Relaxed structures: HfZrC2O8

Hydrostatic pressure was applied to HfZrC2O8. The atoms and the lattice relaxed at each pressure.

HfZrC2O8 (I-4m2), at 1.5 GPa, relaxed in PBEsol (GPAW):
{"group": "I-4m2", "cell": {"a": 6.367, "c": 5.433}, "sites": [["C", "2b", 0, 0, 0.5], ["C", "2d", 0, 0.5, 0.75], ["Hf", "2c", 0, 0.5, 0.25], ["O", "8i", 0, 0.1713, 0.3396], ["O", "8i", 0, 0.3289, 0.9105], ["Zr", "2a", 0, 0, 0]]}

HfZrC2O8 (I-4m2), at 3 GPa, relaxed in PBEsol (GPAW):
{"group": "I-4m2", "cell": {"a": 6.349, "c": 5.429}, "sites": [["C", "2b", 0, 0, 0.5], ["C", "2d", 0, 0.5, 0.75], ["Hf", "2c", 0, 0.5, 0.25], ["O", "8i", 0, 0.1716, 0.3398], ["O", "8i", 0, 0.3285, 0.9103], ["Zr", "2a", 0, 0, 0]]}

HfZrC2O8 (I-4m2), at 6 GPa, relaxed in PBEsol (GPAW):
{"group": "I-4m2", "cell": {"a": 6.315, "c": 5.419}, "sites": [["C", "2b", 0, 0, 0.5], ["C", "2d", 0, 0.5, 0.75], ["Hf", "2c", 0, 0.5, 0.25], ["O", "8i", 0, 0.1723, 0.3401], ["O", "8i", 0, 0.3279, 0.91], ["Zr", "2a", 0, 0, 0]]}
